Relaxed structures: ZrSn3Se8

In ZrSn3Se8, one Sn atom in 6 (site 1 of 2) was replaced by Cr, In or Bi. All runs used one cell of 24 atoms, in which the atoms and the lattice relaxed.

ZrSn3Se8 (P-1), relaxed in r2SCAN+rVV10:
{"group": "P-1", "cell": {"a": 3.811, "b": 6.649, "c": 12.96, "alpha": 103.95, "beta": 98.44, "gamma": 90.0}, "sites": [["Se", "2i", 0.0631, 0.3964, 0.1264], ["Se", "2i", 0.1868, 0.8566, 0.3733], ["Se", "2i", 0.3134, 0.6425, 0.627], ["Se", "2i", 0.4366, 0.0993, 0.873], ["Sn", "1e", 0.5, 0.5, 0], ["Sn", "2i", 0.2499, 0.2492, 0.4999], ["Zr", "1a", 0, 0, 0]]}

ZrSn3Se8 (P-1), relaxed in rVV10:
{"group": "P-1", "cell": {"a": 3.899, "b": 6.839, "c": 12.663, "alpha": 75.32, "beta": 81.22, "gamma": 89.99}, "sites": [["Se", "2i", 0.0655, 0.3904, 0.8679], ["Se", "2i", 0.1839, 0.853, 0.6331], ["Se", "2i", 0.3164, 0.6449, 0.3664], ["Se", "2i", 0.4348, 0.0939, 0.1313], ["Sn", "1e", 0.5, 0.5, 0], ["Sn", "2i", 0.2498, 0.2486, 0.5004], ["Zr", "1a", 0, 0, 0]]}

Cr substituting for Sn (site 1 of 2) in ZrSn3Se8 (P-1), 1 in 6, spin-polarized, relaxed in r2SCAN+rVV10:
24
Lattice="0.0062 -7.6 0.0006 1.7326 -3.8009 -6.4123 10.8229 -1.9084 6.0513" pbc="T T T"
Zr 1.746 -11.396 -6.402
Se 2.984 -9.506 -4.967
Se 2.999 -5.695 -4.978
Se 5.572 -11.307 -3.185
Se 5.569 -7.702 -3.184
Cr 6.725 -9.503 -1.786
Se 2.095 -7.61 -1.757
Sn 6.719 -5.703 -1.791
Se 2.102 -3.793 -1.762
Se 7.872 -7.693 -0.378
Se 7.869 -3.714 -0.377
Se 4.739 -9.504 -0.151
Se 4.601 -5.705 -0.069
Zr 0.037 -3.799 0.013
Se 10.459 -9.507 1.372
Sn 5.846 -7.606 1.42
Se 10.441 -5.717 1.379
Sn 5.842 -3.803 1.42
Sn 11.684 -7.61 2.843
Sn 11.647 -3.812 2.85
Se 7.085 -1.903 2.893
Se 6.953 -5.703 2.981
Se 9.586 -7.602 4.639
Se 9.566 -3.818 4.651

Cr substituting for Sn (site 1 of 2) in ZrSn3Se8 (P-1), 1 in 6, spin-polarized, relaxed in rVV10:
24
Lattice="0.0107 -7.7681 0.0015 1.7754 -3.8852 -6.5919 10.5617 -1.958 6.0823" pbc="T T T"
Zr 1.808 -11.644 -6.562
Se 3.027 -9.716 -5.112
Se 3.07 -5.817 -5.144
Se 5.467 -11.525 -3.314
Se 5.462 -7.914 -3.312
Cr 6.648 -9.719 -1.915
Sn 6.632 -5.834 -1.922
Se 2.115 -7.785 -1.767
Se 2.129 -3.869 -1.775
Se 7.792 -7.902 -0.487
Se 7.786 -3.765 -0.486
Se 4.639 -9.718 -0.27
Se 4.461 -5.837 -0.15
Zr 0.07 -3.886 0.029
Se 10.211 -9.722 1.209
Se 10.183 -5.857 1.221
Sn 5.726 -7.776 1.394
Sn 5.72 -3.892 1.393
Sn 11.433 -7.786 2.782
Sn 11.348 -3.905 2.806
Se 6.996 -1.947 2.888
Se 6.839 -5.832 3.023
Se 9.331 -7.775 4.67
Se 9.28 -3.913 4.704

In substituting for Sn (site 1 of 2) in ZrSn3Se8 (P-1), 1 in 6, relaxed in r2SCAN+rVV10:
24
Lattice="-0.0038 -7.6179 -0.0003 1.733 -3.8083 -6.4333 11.0725 -1.8987 6.131" pbc="T T T"
Se 2.983 -9.522 -5.01
Se 2.971 -5.714 -5.003
Se 5.601 -11.451 -3.257
Se 5.603 -7.585 -3.257
Sn 0.868 -9.524 -3.222
Sn 0.869 -5.712 -3.216
In 6.836 -9.519 -1.761
Se 2.096 -7.622 -1.76
Sn 6.84 -5.71 -1.762
Se 2.098 -3.806 -1.755
Zr 12.798 -9.515 -0.303
Se 8.07 -7.587 -0.255
Se 8.072 -3.834 -0.255
Se 4.72 -9.519 0.002
Se 4.722 -5.71 -0.035
Se 10.703 -9.514 1.458
Sn 5.963 -7.615 1.46
Se 10.709 -5.708 1.461
Sn 5.965 -3.806 1.461
Se 7.209 -5.711 2.903
Se 7.212 -1.902 2.94
Se 9.817 -7.612 4.706
Se 9.826 -3.802 4.699
Zr 11.07 -1.899 6.13

In substituting for Sn (site 1 of 2) in ZrSn3Se8 (P-1), 1 in 6, relaxed in rVV10:
24
Lattice="0.004 -7.8182 0 1.8034 -3.91 -6.6369 10.6611 -1.9601 6.0995" pbc="T T T"
Se 3.054 -9.773 -5.207
Se 3.042 -5.863 -5.205
Se 5.447 -11.755 -3.446
Se 5.444 -7.799 -3.448
Sn 0.919 -5.86 -3.325
In 6.707 -9.775 -1.935
Sn 6.704 -5.867 -1.93
Se 2.134 -7.828 -1.768
Se 2.13 -3.9 -1.759
Zr 12.457 -9.782 -0.541
Se 7.931 -7.801 -0.366
Se 7.93 -3.931 -0.365
Se 4.52 -5.868 -0.154
Se 4.536 -9.777 -0.125
Se 10.337 -9.775 1.225
Se 10.339 -5.874 1.223
Sn 5.767 -7.822 1.405
Sn 5.765 -3.913 1.404
Sn 11.557 -3.919 2.773
Se 7.033 -5.866 2.876
Se 7.04 -1.957 2.908
Se 9.413 -7.823 4.662
Se 9.411 -3.916 4.661
Zr 10.666 -9.774 6.087

Bi substituting for Sn (site 1 of 2) in ZrSn3Se8 (P-1), 1 in 6, relaxed in r2SCAN+rVV10:
24
Lattice="-0.0018 -7.659 -0.0004 1.7085 -3.8295 -6.4736 11.2527 -1.9128 6.2541" pbc="T T T"
Se 2.966 -9.571 -5.061
Se 2.925 -5.745 -5.037
Se 5.637 -11.575 -3.267
Sn 0.889 -9.572 -3.25
Se 5.638 -7.571 -3.266
Se 2.091 -7.656 -1.774
Se 2.088 -3.831 -1.77
Bi 6.907 -9.574 -1.73
Sn 6.912 -5.744 -1.73
Se 8.178 -7.573 -0.178
Se 8.178 -3.916 -0.177
Se 4.814 -5.744 0.023
Se 4.742 -9.573 0.113
Sn 6.049 -7.659 1.514
Sn 6.049 -3.829 1.514
Se 10.875 -9.575 1.562
Se 10.886 -5.737 1.565
Se 7.355 -5.744 2.904
Sn 12.094 -7.657 3.028
Se 7.292 -1.916 2.988
Se 9.988 -7.657 4.825
Se 10.02 -3.825 4.802
Zr 11.239 -5.735 6.247
Zr 11.246 -1.917 6.244

Bi substituting for Sn (site 1 of 2) in ZrSn3Se8 (P-1), 1 in 6, relaxed in rVV10:
24
Lattice="-0.0109 -7.8476 -0.003 1.7761 -3.924 -6.6678 10.807 -1.9443 6.1973" pbc="T T T"
Se 3.058 -9.807 -5.292
Se 2.958 -5.889 -5.219
Se 5.434 -11.85 -3.475
Se 5.437 -7.75 -3.473
Sn 0.995 -9.809 -3.386
Bi 6.73 -9.801 -1.894
Sn 6.745 -5.879 -1.903
Se 2.122 -7.836 -1.78
Se 2.118 -3.937 -1.769
Se 8.024 -7.752 -0.285
Se 8.027 -4.007 -0.284
Se 4.579 -5.877 -0.105
Se 4.498 -9.8 -0.002
Se 10.464 -9.81 1.31
Se 10.489 -5.845 1.314
Sn 5.827 -7.84 1.445
Sn 5.828 -3.916 1.448
Sn 11.637 -7.832 2.888
Se 7.157 -5.877 2.868
Se 7.104 -1.958 2.956
Se 9.592 -3.901 4.708
Se 9.504 -7.83 4.771
Zr 10.776 -5.839 6.173
Zr 10.793 -1.969 6.168
